Relaxed structures from a DFT study of P on O's site in SiO2 (P3221)

They can include metastable forms and reference structures, such as a clean host or a free molecule. Learned potentials proposed many of the starting structures, and made any amorphous part.

A periodic cell (O47PSi24, charge +3), relaxed in r2SCAN:
72
Lattice="-4.9196 -8.521 0 -9.8392 0 0 0 0 -10.8317" pbc="T T T"
Si -11.019 -2.091 -10.616
O -7.158 -6.446 -10.527
O -4.645 -1.655 -10.191
O -12.195 -5.935 -9.97
Si -6.229 -7.598 -9.909
O -4.72 -7.106 -9.946
O -7.139 -2.34 -9.924
O -9.664 -6.783 -9.816
O -2.331 -2.753 -9.734
O -9.745 -1.791 -9.676
Si -3.769 -2.399 -9.065
Si -11.04 -6.528 -9.029
Si -8.365 -2.139 -8.954
O -6.659 -8.138 -8.482
O -4.501 -3.736 -8.489
O -11.471 -7.889 -8.312
O -8.61 -3.745 -8.328
O -10.729 -5.393 -7.878
P -7.395 -5.01 -7.918
O -3.522 -1.425 -7.8
O -8.137 -1.287 -7.636
Si -9.805 -4.323 -7.207
Si -5.382 -4.046 -7.171
Si -2.591 -0.244 -7.248
Si -12.298 -8.482 -7.058
O -8.441 -7.621 -6.57
O -13.406 -7.443 -6.559
O -8.437 -5.05 -6.45
O -10.525 -3.194 -6.426
O -5.748 -2.738 -6.376
O -4.785 -5.204 -6.256
O -1.564 -0.745 -6.126
O -6.375 -0.323 -5.847
Si -3.881 -6.305 -5.47
Si -8.506 -6.491 -5.447
Si -10.802 -1.997 -5.329
Si -5.849 -1.684 -5.156
O -12.361 -5.689 -4.853
O -9.887 -6.273 -4.741
O -9.386 -1.602 -4.709
O -7.251 -6.373 -4.514
O -4.4 -1.521 -4.457
O -4.718 -6.898 -4.233
O -1.999 -2.582 -4.245
O -6.904 -2.278 -4.103
Si -11.22 -6.176 -3.813
Si -3.41 -2.373 -3.486
Si -8.392 -2.085 -3.526
Si -6.075 -6.634 -3.434
O -11.497 -7.633 -3.16
O -4.06 -3.762 -2.995
O -8.914 -3.5 -2.958
O -6.411 -7.993 -2.62
O -10.992 -5.088 -2.638
O -6.03 -5.379 -2.432
O -8.388 -0.955 -2.38
O -3.142 -1.512 -2.125
Si -12.33 -8.278 -1.926
Si -9.932 -4.131 -1.893
Si -5.085 -4.22 -1.817
Si -2.581 -0.109 -1.655
O -8.698 -7.619 -1.314
O -13.226 -7.093 -1.315
O -5.937 -2.935 -1.325
O -10.682 -2.918 -1.093
O -9.091 -4.984 -0.801
O -6.439 -0.371 -0.773
O -4.312 -4.804 -0.505
Si -8.71 -6.42 -0.219
Si -6.029 -1.81 -0.178
O -1.666 -0.454 -0.182
Si -3.679 -6.203 -0.016

A periodic cell (O107PSi54, charge +3), relaxed in r2SCAN:
162
Lattice="7.3794 -4.2605 -10.8317 0 8.521 -10.8317 7.3794 4.2605 10.8317" pbc="T T T"
O 8.783 5.463 -17.422
O 5.858 3.522 -16.985
Si 3.94 6.268 -16.31
Si 6.309 2.169 -16.214
O 7.772 2.381 -15.594
O 5.312 6.61 -15.609
O 7.733 5.96 -15.031
Si 11.098 6.228 -14.476
Si 8.746 1.958 -14.376
Si 6.3 6.222 -14.364
O 10.554 4.861 -13.83
O 8.264 0.566 -13.708
O 5.729 4.874 -13.717
O 6.304 7.429 -13.302
O 8.693 3.108 -13.24
O 11.389 7.231 -13.205
Si 7.235 -0.009 -12.605
Si 4.734 4.281 -12.594
Si 9.624 4.275 -12.635
O 8.705 5.471 -12.06
O 6.322 1.178 -11.992
O 3.788 5.438 -11.993
O 3.23 7.952 -11.478
O 8.152 7.973 -11.481
O 8.025 -0.698 -11.369
O 5.632 3.666 -11.4
O 10.525 3.684 -11.422
O 13.086 8.091 -11.22
Si 8.642 6.56 -10.871
Si 6.269 2.305 -10.846
Si 11.064 2.304 -10.774
Si 3.728 6.563 -10.827
O 7.695 2.564 -10.164
O 5.183 6.785 -10.184
O 10.1 6.766 -10.197
O 7.669 -2.995 -10.03
O 12.492 5.879 -9.796
O 5.276 1.773 -9.65
O 7.647 6.029 -9.72
O 2.7 6.06 -9.683
O 10.083 1.723 -9.611
Si 11.049 6.103 -9.078
Si 8.623 1.969 -8.98
Si 3.901 2.169 -8.951
Si 6.211 6.285 -9.048
Si 1.298 6.262 -8.928
O 13.091 8.793 -8.595
O 10.492 4.726 -8.478
O 7.918 0.593 -8.402
O 5.688 4.907 -8.383
O 3.256 9.057 -8.362
O 8.251 9.134 -8.328
O 3.652 0.609 -8.203
P 4.884 -0.701 -7.915
O 6.32 7.387 -7.879
O 11.233 7.13 -7.837
O 8.7 2.993 -7.732
O 3.958 3.143 -7.694
O 1.389 7.338 -7.734
Si 12.243 8.254 -7.314
Si 9.664 4.178 -7.19
Si 2.326 8.522 -7.152
Si 7.261 8.499 -7.207
Si 7.032 0.235 -7.104
Si 4.82 4.413 -7.121
O 11.384 9.478 -6.677
O 3.822 5.536 -6.56
O 6.324 9.665 -6.621
O 11.141 1.079 -6.54
O 13.696 5.252 -6.481
O 8.774 5.354 -6.54
O 3.779 -0.805 -6.438
O 6.378 1.519 -6.444
O 7.835 -0.715 -6.091
O 0.9 3.526 -6.12
O 10.693 3.616 -6.077
O 8.182 7.871 -6.042
O 5.776 3.958 -5.901
O 3.233 7.99 -5.928
Si 8.635 -1.98 -5.407
Si 11.171 2.23 -5.406
Si 8.712 6.491 -5.39
Si 1.434 2.268 -5.302
Si 3.797 6.603 -5.329
Si 6.349 2.609 -5.244
O 12.663 2.38 -4.803
O 10.188 6.757 -4.783
O 10.061 -1.62 -4.712
O 2.864 2.59 -4.661
O 7.825 2.782 -4.651
O 5.279 6.829 -4.738
O 10.084 10.377 -4.52
O 5.128 10.245 -4.364
O 10.201 1.812 -4.18
O 7.726 6.03 -4.194
O 12.656 6.077 -4.199
O 5.373 2.008 -4.121
O 2.853 6.04 -4.143
Si 8.698 10.547 -3.678
Si 13.66 1.994 -3.606
Si 6.265 6.314 -3.565
Si 11.177 6.279 -3.599
Si 3.89 2.09 -3.509
Si 8.759 2.092 -3.52
O 3.474 0.595 -3.046
O 8.137 0.698 -2.999
O 10.674 4.886 -2.956
O 8.322 9.156 -2.96
O 13.188 0.613 -2.855
O 5.699 4.959 -2.893
O 8.886 11.688 -2.566
O 13.666 3.156 -2.489
O 11.192 7.403 -2.43
O 6.376 7.46 -2.418
O 3.859 3.138 -2.293
O 8.848 3.114 -2.27
Si 2.454 0.037 -1.921
Si 12.117 0.012 -1.843
Si 7.218 0.076 -1.818
Si 7.346 8.58 -1.804
Si 4.777 4.338 -1.718
Si 9.782 4.314 -1.747
O 1.548 1.28 -1.438
O 11.023 1.065 -1.326
O 6.287 1.222 -1.172
O 6.454 9.841 -1.247
O 3.797 5.456 -1.108
O 8.894 5.48 -1.091
O 5.734 3.738 -0.559
O 10.759 3.674 -0.6
O 8.205 7.97 -0.565
Si 1.319 2.166 -0.111
Si 11.085 2.174 -0.143
Si 6.194 2.308 0.025
Si 8.67 6.557 0.079
Si 6.228 10.719 0.062
O 12.643 2.079 0.33
O 2.647 2.435 0.732
O 7.65 2.509 0.712
O 5.143 6.844 0.695
Si 13.526 0.831 0.815
O 7.581 11.087 0.823
O 10.07 6.729 0.907
O 10.142 1.719 1.076
O 5.166 1.768 1.144
O 7.603 5.994 1.143
Si 3.724 1.944 1.836
Si 8.706 1.954 1.772
Si 6.145 6.239 1.803
O 5.589 4.852 2.4
O 8.144 9.105 2.461
O 8.934 3.135 2.91
O 3.78 3.049 3.015
O 6.306 7.29 3.021
Si 4.707 4.228 3.603
Si 9.81 4.208 3.64
Si 7.257 8.427 3.635
O 9.055 5.282 4.467
O 5.716 3.648 4.729
Si 6.18 2.248 5.37
O 7.609 2.496 6.077
O 7.756 6 6.617

A periodic cell (O47PSi24, charge +3), relaxed in r2SCAN:
72
Lattice="-4.9196 -8.521 0 -9.8392 0 0 0 0 -10.8317" pbc="T T T"
Si -1.192 -1.918 -10.745
O -7.187 -6.298 -10.33
O -4.78 -1.734 -10.166
O -12.235 -5.892 -10.043
O -9.686 -1.554 -9.956
Si -6.263 -7.541 -9.93
O -4.748 -7.056 -9.913
O -9.721 -6.667 -9.779
O -7.231 -2.546 -9.824
O -2.328 -2.493 -9.775
Si -3.775 -2.315 -9.072
Si -11.133 -6.497 -9.029
Si -8.576 -2.272 -8.993
O -6.702 -8.26 -8.582
O -11.583 -7.941 -8.474
O -9.188 -3.676 -8.49
O -4.306 -3.752 -8.448
O -10.978 -5.486 -7.77
O -3.68 -1.321 -7.792
O -8.267 -1.337 -7.71
Si -10.026 -4.29 -7.257
Si -2.664 -0.183 -7.285
Si -5.186 -4.129 -7.18
Si -7.37 -0.1 -7.204
O -8.347 -7.376 -6.706
P -5.862 -6.181 -6.66
O -13.247 -7.545 -6.454
O -10.933 -3.178 -6.537
O -5.801 -2.978 -6.338
O -8.936 -4.872 -6.183
O -4.393 -5.274 -6.13
O -1.71 -0.685 -6.095
O -6.281 -0.476 -6.069
Si -8.523 -6.268 -5.546
Si -10.934 -2.022 -5.408
Si -13.278 -6.46 -5.299
Si -5.877 -1.783 -5.232
O -6.843 -6.046 -5.074
O -9.457 -1.695 -4.86
O -11.889 -5.923 -4.761
O -4.438 -1.587 -4.55
O -9.38 -6.652 -4.26
O -4.522 -6.834 -4.164
O -2.02 -2.507 -4.17
O -6.971 -2.256 -4.168
Si -5.986 -6.504 -3.597
Si -10.853 -6.399 -3.575
Si -8.479 -2.087 -3.631
Si -3.447 -2.279 -3.472
O -11.375 -7.799 -2.982
O -6.667 -7.803 -2.952
O -8.953 -3.48 -2.973
O -4.05 -3.673 -2.931
O -6.071 -5.271 -2.602
O -10.825 -5.233 -2.471
O -8.508 -0.913 -2.523
O -3.294 -1.28 -2.19
Si -12.418 -8.364 -1.866
Si -7.6 -8.403 -1.774
Si -5.139 -4.166 -1.833
Si -9.912 -4.062 -1.827
O -8.676 -7.331 -1.282
O -13.309 -7.124 -1.345
O -6.057 -2.953 -1.321
O -10.814 -2.854 -1.189
O -4.417 -4.839 -0.552
O -9.028 -4.739 -0.648
O -6.693 -0.496 -0.63
O -1.68 -0.257 -0.365
Si -8.706 -6.206 -0.089
Si -6.203 -1.928 -0.077
Si -3.723 -6.204 -0.049

A periodic cell (O107PSi54, charge +3), relaxed in r2SCAN:
162
Lattice="7.3794 -4.2605 -10.8317 0 8.521 -10.8317 7.3794 4.2605 10.8317" pbc="T T T"
O 8.953 5.341 -17.278
O 5.732 3.571 -16.929
Si 6.264 2.199 -16.223
Si 8.878 6.372 -16.077
O 7.724 2.444 -15.594
O 7.769 5.941 -14.988
Si 8.731 1.974 -14.411
Si 6.297 6.263 -14.431
Si 11.306 6.212 -14.339
O 5.566 4.967 -13.904
O 10.684 4.846 -13.777
O 8.237 0.602 -13.722
O 8.754 3.139 -13.286
O 11.46 7.243 -13.089
Si 4.695 4.306 -12.67
Si 7.209 0.022 -12.617
Si 9.681 4.271 -12.624
O 8.738 5.472 -12.1
O 6.28 1.197 -12.026
O 3.786 5.47 -12.038
O 5.695 3.707 -11.552
O 8.054 7.919 -11.558
O 3.193 7.959 -11.471
O 8.013 -0.658 -11.38
O 10.539 3.7 -11.381
O 13.117 8.179 -11.197
Si 6.18 2.319 -10.873
Si 8.595 6.547 -10.9
Si 11.084 2.299 -10.78
Si 13.586 6.511 -10.77
Si 3.708 6.566 -10.845
O 7.617 2.523 -10.161
O 5.162 6.805 -10.207
O 10.031 6.806 -10.2
O 7.626 -2.903 -9.963
O 7.599 5.984 -9.768
O 12.449 5.983 -9.789
O 10.064 1.707 -9.66
O 5.159 1.816 -9.725
O 2.691 6.034 -9.706
Si 6.167 6.243 -9.074
Si 10.996 6.169 -9.076
Si 8.617 1.981 -9.029
Si 3.724 2.055 -9.029
Si 1.288 6.228 -8.955
O 13.081 8.72 -8.587
O 10.476 4.773 -8.482
O 5.601 4.857 -8.475
O 8.021 0.558 -8.385
O 3.227 9.061 -8.42
O 8.141 9.102 -8.407
O 6.29 7.312 -7.872
O 3.884 3.033 -7.752
O 8.698 2.993 -7.776
O 11.125 7.208 -7.829
O 1.406 7.305 -7.75
Si 12.164 8.304 -7.306
Si 9.651 4.181 -7.212
Si 4.756 4.283 -7.226
Si 2.421 8.424 -7.19
Si 7.224 8.457 -7.239
Si 7.113 0.19 -7.144
O 11.394 9.645 -6.762
P 6.463 -1.86 -6.636
O 3.783 5.39 -6.58
O 6.288 9.602 -6.59
O 11.178 1.037 -6.526
O 8.738 5.321 -6.54
O 13.673 5.341 -6.549
O 6.392 1.339 -6.382
O 3.369 -0.648 -6.22
O 0.836 3.621 -6.053
O 10.685 3.591 -6.118
O 5.786 3.838 -6.055
O 8.189 7.853 -6.091
O 7.912 -0.933 -6.048
O 3.389 7.887 -6.036
Si 3.777 -2.049 -5.6
Si 11.177 2.223 -5.422
Si 1.371 2.255 -5.392
Si 3.828 6.479 -5.386
Si 8.712 6.485 -5.414
Si 6.325 2.555 -5.282
O 5.47 -1.764 -5.12
O 12.648 2.406 -4.797
O 2.834 2.511 -4.767
O 5.306 6.693 -4.796
O 10.201 6.739 -4.842
O 7.802 2.764 -4.7
O 10.237 -1.656 -4.593
O 10.307 10.276 -4.336
O 10.177 1.803 -4.215
O 2.823 6.034 -4.205
O 12.641 6.039 -4.204
O 7.763 6.054 -4.176
O 5.34 10.271 -4.225
O 5.344 2.018 -4.139
Si 8.806 10.526 -3.683
Si 13.662 2.017 -3.612
Si 3.837 2.106 -3.571
Si 6.285 6.305 -3.577
Si 11.154 6.269 -3.626
Si 8.744 2.114 -3.549
O 3.461 0.64 -3.004
O 8.126 0.703 -3.044
O 10.631 4.896 -2.967
O 8.307 9.183 -2.952
O 13.179 0.643 -2.861
O 5.753 4.954 -2.876
O 6.226 -1.011 -2.621
O 8.888 11.712 -2.604
O 13.653 3.167 -2.482
O 11.16 7.42 -2.485
O 6.307 7.525 -2.501
O 3.793 3.214 -2.4
O 8.814 3.131 -2.302
Si 2.424 0.061 -1.911
Si 7.174 0.105 -1.877
Si 12.143 0.08 -1.793
Si 4.748 4.352 -1.762
Si 7.273 8.628 -1.838
Si 9.732 4.341 -1.749
O 1.494 1.273 -1.388
O 11.056 1.129 -1.269
O 6.383 9.895 -1.263
O 6.252 1.244 -1.231
O 3.801 5.509 -1.166
O 8.827 5.508 -1.119
O 5.636 3.72 -0.571
O 10.71 3.707 -0.609
O 8.076 7.996 -0.591
Si 1.285 2.207 -0.091
Si 11.041 2.24 -0.067
Si 6.158 2.308 -0.008
Si 8.648 6.618 0.042
O 12.567 2.152 0.508
O 7.602 2.517 0.669
O 5.145 6.799 0.726
O 10.077 6.935 0.726
O 2.616 2.487 0.752
O 7.585 11.081 0.8
Si 13.486 0.893 0.872
O 5.133 1.729 1.094
O 10.063 1.754 1.104
O 7.63 6.041 1.155
Si 3.718 1.956 1.814
Si 8.617 1.983 1.795
Si 6.18 6.235 1.834
O 10.568 4.887 2.346
O 5.658 4.831 2.437
O 8.117 9.088 2.437
O 3.831 3.025 3.026
O 8.75 3.08 2.979
O 6.281 7.3 3.047
Si 9.684 4.263 3.54
Si 4.772 4.197 3.628
Si 7.229 8.456 3.64
O 8.812 5.363 4.305
O 5.752 3.602 4.774
Si 6.304 2.217 5.381
O 7.808 2.417 5.951
O 7.748 6.026 6.612

A periodic cell (O47PSi24, charge +2, atomic moments summing to 0.6 μB), relaxed in r2SCAN:
72
Lattice="-4.9196 -8.521 0 -9.8392 0 0 0 0 -10.8317" pbc="T T T"
Si -3.661 -6.111 -10.779
O -7.135 -6.32 -10.659
Si -10.917 -2.131 -10.702
O -4.523 -1.683 -10.299
O -12.043 -5.944 -10.119
O -9.518 -2.053 -9.871
O -9.558 -6.847 -9.817
O -6.902 -2.553 -9.802
O -4.745 -6.381 -9.566
O -2.168 -2.65 -9.634
Si -6.306 -6.61 -9.347
Si -10.947 -6.49 -9.081
Si -3.616 -2.236 -9.088
Si -8.235 -2.273 -8.983
O -6.628 -7.865 -8.431
O -4.274 -3.556 -8.396
O -11.454 -7.8 -8.306
O -8.38 -3.866 -8.182
O -10.666 -5.287 -8.021
P -6.997 -4.878 -7.928
O -3.537 -1.135 -7.91
O -8.126 -1.258 -7.768
Si -7.549 -8.513 -7.25
Si -12.366 -8.436 -7.14
Si -9.807 -4.296 -7.15
Si -5.141 -3.9 -7.101
O -10.529 -2.934 -6.796
O -13.528 -7.42 -6.685
O -8.5 -7.386 -6.591
O -5.796 -2.665 -6.377
O -4.462 -4.996 -6.182
O -1.626 -0.57 -6.139
O -9.008 -4.934 -5.931
O -6.546 -0.282 -5.848
Si -3.777 -6.309 -5.511
Si -10.887 -1.94 -5.529
Si -8.616 -6.399 -5.305
Si -5.979 -1.621 -5.148
O -12.132 -5.977 -4.969
O -9.53 -1.635 -4.733
O -7.185 -6.231 -4.626
O -2.172 -2.658 -4.618
O -4.525 -1.432 -4.487
O -9.747 -6.833 -4.266
O -4.668 -6.82 -4.28
O -7.042 -2.238 -4.113
Si -11.216 -6.44 -3.71
Si -3.46 -2.361 -3.678
Si -6.073 -6.621 -3.521
Si -8.553 -2.146 -3.545
O -4.144 -3.754 -3.226
O -9.051 -3.595 -3.048
O -11.816 -7.723 -2.944
O -6.443 -8.008 -2.801
O -11.128 -5.199 -2.683
O -5.988 -5.425 -2.444
O -3.041 -1.583 -2.342
O -8.598 -1.11 -2.303
Si -10.027 -4.277 -1.96
Si -5.017 -4.241 -1.946
Si -12.594 -8.439 -1.726
Si -2.434 -0.242 -1.713
O -5.878 -3.003 -1.354
O -8.605 -7.817 -1.287
O -10.771 -3.159 -1.083
O -9.137 -5.19 -0.982
O -13.53 -7.393 -0.926
O -4.063 -4.775 -0.744
O -6.602 -0.543 -0.672
O -1.522 -0.673 -0.427
Si -8.677 -6.551 -0.305
Si -5.954 -1.926 -0.165

A periodic cell (O47PSi24, charge +2, atomic moments summing to 0.6 μB), relaxed in r2SCAN:
72
Lattice="-4.9196 -8.521 0 -9.8392 0 0 0 0 -10.8317" pbc="T T T"
Si -3.677 -6.109 -10.786
O -7.137 -6.351 -10.655
Si -10.907 -2.152 -10.69
O -4.538 -1.705 -10.307
O -12.057 -5.915 -10.137
O -9.579 -6.818 -9.824
O -6.914 -2.599 -9.836
O -9.526 -2.067 -9.83
O -4.743 -6.436 -9.567
O -2.178 -2.655 -9.637
Si -6.307 -6.647 -9.346
Si -10.971 -6.471 -9.091
Si -3.631 -2.255 -9.096
Si -8.222 -2.31 -8.983
O -6.642 -7.901 -8.434
O -4.277 -3.584 -8.408
O -11.498 -7.776 -8.325
O -8.376 -3.904 -8.19
O -10.693 -5.276 -8.019
P -6.989 -4.91 -7.92
O -3.569 -1.154 -7.915
O -8.065 -1.308 -7.763
Si -2.653 -0.017 -7.255
Si -9.807 -4.305 -7.153
Si -12.345 -8.465 -7.142
Si -5.124 -3.937 -7.101
O -10.505 -2.931 -6.797
O -13.536 -7.507 -6.633
O -8.516 -7.401 -6.603
O -5.744 -2.71 -6.343
O -4.447 -5.062 -6.217
O -1.664 -0.597 -6.134
O -9.007 -4.95 -5.939
O -6.473 -0.298 -5.885
Si -3.77 -6.355 -5.499
Si -10.893 -1.954 -5.529
Si -8.608 -6.414 -5.317
Si -5.951 -1.635 -5.147
O -12.12 -6.016 -4.976
O -7.161 -6.25 -4.666
O -9.55 -1.619 -4.723
O -2.172 -2.7 -4.628
O -4.512 -1.444 -4.455
O -9.721 -6.835 -4.257
O -4.653 -6.819 -4.244
O -7.052 -2.223 -4.136
Si -11.197 -6.453 -3.712
Si -3.445 -2.391 -3.671
Si -8.555 -2.133 -3.552
Si -6.079 -6.618 -3.522
O -4.136 -3.78 -3.215
O -9.05 -3.582 -3.053
O -11.775 -7.745 -2.942
O -6.471 -7.991 -2.792
O -11.125 -5.198 -2.699
O -6.024 -5.407 -2.458
O -2.992 -1.623 -2.34
O -8.592 -1.1 -2.308
Si -10.01 -4.294 -1.971
Si -5.045 -4.235 -1.949
Si -12.588 -8.431 -1.73
Si -2.423 -0.268 -1.703
O -5.893 -2.966 -1.403
O -8.612 -7.884 -1.244
O -13.525 -7.355 -0.975
O -9.097 -5.239 -1.046
O -10.738 -3.207 -1.045
O -4.139 -4.765 -0.705
O -6.63 -0.535 -0.64
O -1.482 -0.696 -0.438
Si -8.676 -6.581 -0.311
Si -5.97 -1.929 -0.177

A periodic cell (O47PSi24, charge +2, atomic moments summing to 0.6 μB), relaxed in r2SCAN:
72
Lattice="-4.9196 -8.521 0 -9.8392 0 0 0 0 -10.8317" pbc="T T T"
Si -3.693 -6.112 -10.776
Si -10.898 -2.135 -10.671
O -7.162 -6.315 -10.629
O -4.545 -1.695 -10.301
O -12.068 -5.945 -10.131
O -9.59 -6.859 -9.816
O -6.918 -2.584 -9.809
O -9.527 -2.035 -9.8
O -4.761 -6.398 -9.553
O -2.181 -2.64 -9.632
Si -6.324 -6.604 -9.322
Si -10.973 -6.475 -9.083
Si -3.632 -2.238 -9.091
Si -8.224 -2.285 -8.955
O -6.666 -7.86 -8.416
O -4.275 -3.567 -8.398
O -11.487 -7.756 -8.271
O -8.377 -3.873 -8.162
O -10.682 -5.245 -8.056
P -6.991 -4.87 -7.897
O -3.568 -1.136 -7.914
O -8.059 -1.291 -7.731
Si -7.588 -8.515 -7.243
Si -12.355 -8.444 -7.106
Si -9.822 -4.29 -7.149
Si -5.114 -3.9 -7.08
O -10.529 -2.921 -6.793
O -13.558 -7.489 -6.625
O -8.55 -7.403 -6.573
O -5.683 -2.653 -6.316
O -4.456 -5.041 -6.204
O -1.662 -0.571 -6.134
O -9.047 -4.949 -5.927
O -6.506 -0.272 -5.831
Si -3.786 -6.337 -5.491
Si -10.926 -1.943 -5.528
Si -8.637 -6.405 -5.295
Si -5.968 -1.61 -5.109
O -12.131 -6.011 -4.972
O -7.183 -6.238 -4.657
O -2.238 -2.677 -4.66
O -9.595 -1.629 -4.696
O -4.56 -1.393 -4.362
O -9.737 -6.809 -4.212
O -4.67 -6.798 -4.237
O -7.089 -2.247 -4.15
Si -11.225 -6.433 -3.691
Si -3.472 -2.375 -3.651
Si -6.098 -6.613 -3.517
Si -8.583 -2.147 -3.542
O -4.17 -3.766 -3.217
O -9.067 -3.6 -3.042
O -11.808 -7.72 -2.915
O -6.476 -7.998 -2.801
O -11.177 -5.166 -2.69
O -6.041 -5.413 -2.441
O -2.955 -1.647 -2.318
O -8.6 -1.111 -2.301
Si -10.034 -4.298 -1.957
Si -5.057 -4.239 -1.942
Si -12.611 -8.435 -1.713
Si -2.408 -0.275 -1.697
O -5.905 -2.98 -1.374
O -8.595 -7.895 -1.233
O -9.149 -5.276 -1.045
O -10.715 -3.194 -1.018
O -13.561 -7.383 -0.936
O -4.121 -4.774 -0.725
O -6.64 -0.539 -0.636
O -1.466 -0.679 -0.426
Si -8.689 -6.596 -0.298
Si -5.979 -1.927 -0.162

A periodic cell (O47PSi24, charge +5), relaxed in r2SCAN:
72
Lattice="-4.9196 -8.521 0 -9.8392 0 0 0 0 -10.8317" pbc="T T T"
Si -1.291 -2.092 -10.743
O -7.203 -6.412 -10.425
O -4.692 -7.249 -10.242
O -4.593 -1.816 -10.176
Si -6.219 -7.616 -10.063
O -9.647 -1.904 -10.135
O -12.213 -5.94 -9.927
O -9.688 -6.891 -9.788
O -7.042 -2.381 -9.686
O -2.223 -2.562 -9.525
Si -8.47 -2.051 -9.098
Si -11.046 -6.543 -9.019
Si -3.679 -2.197 -8.927
O -6.449 -8.24 -8.62
O -11.518 -7.86 -8.246
O -8.626 -3.571 -8.152
O -4.206 -3.428 -7.962
O -10.687 -5.387 -7.893
O -8.553 -1.042 -7.876
O -3.616 -1.026 -7.818
P -7.31 -4.412 -7.451
Si -2.47 -0.008 -7.338
Si -12.553 -8.425 -7.178
Si -9.934 -4.232 -7.193
O -8.139 -7.207 -6.773
O -13.515 -7.341 -6.515
Si -4.636 -3.586 -6.453
O -6.415 -3.308 -6.518
O -10.74 -3.079 -6.538
O -8.544 -4.793 -6.288
O -1.614 -0.599 -6.101
O -6.705 -0.644 -6.037
O -4.277 -4.914 -5.766
Si -8.27 -6.351 -5.431
Si -10.912 -1.921 -5.385
Si -13.461 -6.328 -5.264
Si -6.346 -1.959 -5.291
O -4.685 -2.36 -5.194
O -11.941 -6.033 -4.852
O -6.885 -6.069 -4.722
O -9.506 -1.685 -4.667
O -9.478 -6.63 -4.476
O -2.188 -2.584 -4.403
O -4.501 -6.869 -4.037
O -7.087 -2.434 -4.007
Si -10.911 -6.508 -3.699
Si -3.55 -2.482 -3.606
Si -5.976 -6.601 -3.463
Si -8.589 -2.116 -3.395
O -11.284 -7.982 -3.133
O -4.179 -3.775 -2.965
O -6.58 -7.998 -2.892
O -9.096 -3.502 -2.806
O -3.551 -1.258 -2.563
O -10.875 -5.385 -2.548
O -6.039 -5.483 -2.311
O -8.461 -0.932 -2.336
Si -12.255 -8.374 -1.879
Si -2.754 -0.026 -1.866
Si -10.081 -4.23 -1.77
Si -5.14 -4.282 -1.719
O -8.73 -7.459 -1.367
O -12.96 -7.012 -1.414
O -11.105 -3.078 -1.171
O -6.036 -3.038 -1.222
O -9.207 -4.895 -0.573
O -6.501 -0.498 -0.644
O -4.251 -4.814 -0.482
O -1.799 -0.479 -0.401
Si -8.741 -6.377 -0.147
Si -13.437 -6.237 -0.096
Si -6.031 -1.919 -0.065
